Relaxed structures: Ta2O5

The amount of Si in Ta2O5 was varied, by putting it in place of one O atom (site 1 of 3) in cells of 56, 28 and 14 atoms. In each cell the atoms and the lattice relaxed.

Si substituting for O (site 1 of 3) in Ta2O5 (Pmmn), 2.5% Si, relaxed in r2SCAN:
56
Lattice="0 0.0143 7.801 7.6412 0.0071 3.9005 0 13.1624 0.0249" pbc="T T T"
O 1.913 4.768 1.766
O 0.143 11.163 1.932
O 3.682 11.163 1.932
O 1.913 8.38 2.24
Ta 1.913 4.689 3.612
O 1.913 2.482 3.794
O 0.001 4.154 3.803
O 3.825 4.154 3.803
Ta 5.738 4.693 3.757
Ta 0.034 11.281 3.782
Ta 3.791 11.281 3.782
O 7.36 0.013 3.915
O 5.68 2.461 3.895
O 5.74 6.619 3.924
O 5.673 10.755 3.891
O 0.081 13.164 3.872
O 3.744 13.164 3.872
Ta 0.024 1.922 4.014
Ta 3.801 1.922 4.014
Ta 7.593 1.917 4.032
O 1.913 6.541 3.957
O 7.622 9.184 3.979
O 1.913 10.632 4.042
Ta 5.737 8.508 4.092
O 0.016 9.007 4.067
O 3.809 9.007 4.067
Ta 1.913 8.473 4.192
O 1.913 4.42 5.685
O 5.708 4.687 5.796
O 3.867 11.275 5.819
O 0.041 1.9 5.855
O 3.785 1.9 5.855
O 7.613 1.925 5.866
O 5.772 8.578 5.949
O 1.913 8.053 6.035
Si 1.913 6.859 7.261
Ta 1.913 4.461 7.499
Ta 5.728 4.7 7.658
O 1.913 10.964 7.663
Ta 3.9 11.332 7.654
O 4.106 0.021 7.816
O 1.913 2.261 7.829
O 5.786 2.468 7.795
O 3.876 4.007 7.756
O 5.726 6.626 7.824
O 5.793 10.762 7.792
Ta 3.873 1.924 7.932
O 3.845 9.192 7.88
Ta 5.729 8.516 7.993
Ta 1.913 8.96 8.352
O 5.759 4.694 9.696
O 7.599 11.282 9.719
O 3.853 1.933 9.767
O 5.694 8.585 9.849
Ta 7.566 11.339 11.555
O 7.59 4.014 11.657

Si substituting for O (site 1 of 3) in Ta2O5 (Pmmn), 2.5% Si, relaxed in PBEsol:
56
Lattice="0 0.0169 7.7791 7.6477 0.0085 3.8896 0 13.1371 0.0293" pbc="T T T"
O 1.914 4.758 1.757
O 0.157 11.123 1.927
O 3.671 11.123 1.927
O 1.914 8.375 2.243
Ta 1.914 4.681 3.618
O 1.914 2.489 3.792
O 0.001 4.147 3.796
O 3.827 4.147 3.796
Ta 5.741 4.687 3.76
Ta 0.037 11.252 3.793
Ta 3.791 11.252 3.793
O 7.333 0.013 3.913
O 5.683 2.461 3.883
O 1.914 6.534 3.931
O 5.757 6.61 3.91
O 5.676 10.729 3.878
O 0.083 13.139 3.857
O 3.745 13.139 3.857
Ta 0.025 1.922 3.98
Ta 3.803 1.922 3.98
Ta 7.595 1.914 3.996
O 7.631 9.162 3.954
O 1.914 10.611 4.05
Ta 5.743 8.506 4.057
O 0.018 8.996 4.071
O 3.811 8.996 4.071
Ta 1.914 8.462 4.2
O 1.914 4.451 5.679
O 0.046 1.89 5.838
O 3.782 1.89 5.838
O 7.631 1.926 5.846
O 5.716 4.679 5.778
O 3.875 11.259 5.806
O 5.789 8.569 5.931
O 1.914 7.996 6.03
Si 1.914 6.841 7.305
Ta 1.914 4.429 7.504
Ta 5.735 4.696 7.649
O 1.914 10.972 7.628
O 3.882 4 7.731
Ta 3.904 11.309 7.656
O 4.143 0.021 7.802
O 1.914 2.247 7.803
O 5.793 2.469 7.773
O 5.719 6.619 7.799
O 3.845 9.171 7.843
O 5.8 10.737 7.768
Ta 3.881 1.922 7.885
Ta 5.733 8.515 7.946
Ta 1.914 8.979 8.341
O 3.845 1.935 9.736
O 5.76 4.687 9.668
O 7.601 11.268 9.696
O 5.687 8.578 9.82
Ta 7.572 11.317 11.546
O 7.594 4.009 11.621

Si substituting for O (site 1 of 3) in Ta2O5 (Pmmn), 5% Si, relaxed in r2SCAN:
28
Lattice="-3.804 0.0366 -3.9019 3.804 0.0366 -3.9019 0 -13.3874 0.1307" pbc="T T T"
Ta -0.06 -1.851 -7.666
O -0.079 -9.253 -7.448
O -0.175 -1.837 -5.835
O 0.265 -11.352 -5.749
O -1.917 -8.149 -5.487
O 1.887 -8.603 -5.395
Si -1.917 -6.901 -4.277
Ta -1.917 -4.477 -4.168
O -1.917 -10.975 -4.065
Ta 1.887 -4.763 -4.139
O 1.887 -2.369 -4.084
O 0.052 -4.016 -3.996
Ta 0.042 -11.482 -3.923
O 0.07 -13.341 -3.78
O 3.703 -13.341 -3.78
O 1.887 -6.662 -3.752
O -1.917 -2.347 -3.754
Ta 0.029 -1.888 -3.764
O 1.887 -10.924 -3.511
O 0.048 -9.29 -3.546
Ta 1.887 -8.583 -3.448
Ta -1.917 -9.027 -3.238
O -1.917 -4.873 -2.093
O 1.887 -4.505 -2.09
O 0.145 -1.874 -1.933
O -0.296 -11.388 -1.847
O -0.083 -4.052 -0.094
Ta -0.073 -11.518 -0.021

Si substituting for O (site 1 of 3) in Ta2O5 (Pmmn), 5% Si, relaxed in PBEsol:
28
Lattice="-3.8097 0.0365 -3.8874 3.8097 0.0365 -3.8874 0 -13.3511 0.1302" pbc="T T T"
Ta -0.062 -1.851 -7.657
O -0.072 -9.224 -7.43
O -0.177 -1.828 -5.811
O 0.277 -11.309 -5.742
O -1.92 -8.115 -5.462
O 1.889 -8.557 -5.378
Si -1.92 -6.881 -4.228
O -1.92 -10.968 -4.08
Ta 1.889 -4.761 -4.103
Ta -1.92 -4.451 -4.124
O 1.889 -2.378 -4.07
O 0.053 -4.007 -3.977
Ta 0.04 -11.443 -3.905
O 0.103 -13.302 -3.769
O 3.676 -13.302 -3.769
Ta 0.032 -1.888 -3.769
O 1.889 -6.65 -3.736
O -1.92 -2.332 -3.734
O 1.889 -10.864 -3.499
O 0.041 -9.261 -3.543
Ta 1.889 -8.584 -3.429
Ta -1.92 -9.029 -3.225
O -1.92 -4.87 -2.089
O 1.889 -4.51 -2.072
O -0.308 -11.346 -1.854
O 0.146 -1.865 -1.924
O -0.084 -4.044 -0.09
Ta -0.071 -11.479 -0.018

Si substituting for O (site 1 of 3) in Ta2O5 (Pmmn), 10% Si, spin-polarized, relaxed in r2SCAN:
14
Lattice="-3.7681 0 0 0 0 -3.8523 0 -14.6406 0" pbc="T T T"
Ta -1.884 -9.929 -3.851
Ta -1.884 -4.712 -3.851
O 0 -12.689 -1.926
O -1.884 -9.811 -1.926
O -1.884 -4.829 -1.926
O 0 -1.952 -1.926
Ta 0 -12.74 -0.001
O -1.884 -12.182 0
O 0 -10.528 0
Si -1.884 -7.32 0
O 0 -4.112 0
O -1.884 -2.459 0
Ta 0 -1.901 -0.001
O 0 0 0

Si substituting for O (site 1 of 3) in Ta2O5 (Pmmn), 10% Si, spin-polarized, relaxed in PBEsol:
14
Lattice="-3.7653 0 0 0 0 -3.8417 0 -14.648 0" pbc="T T T"
O 0 -12.695 -1.921
O -1.883 -9.772 -1.921
O -1.883 -4.876 -1.921
O 0 -1.953 -1.921
Ta 0 -12.746 0
O -1.883 -12.172 0
O 0 -10.543 0
Ta -1.883 -9.953 0
Si -1.883 -7.324 0
Ta -1.883 -4.695 0
O 0 -4.105 0
O -1.883 -2.476 0
Ta 0 -1.902 0
O 0 0 0
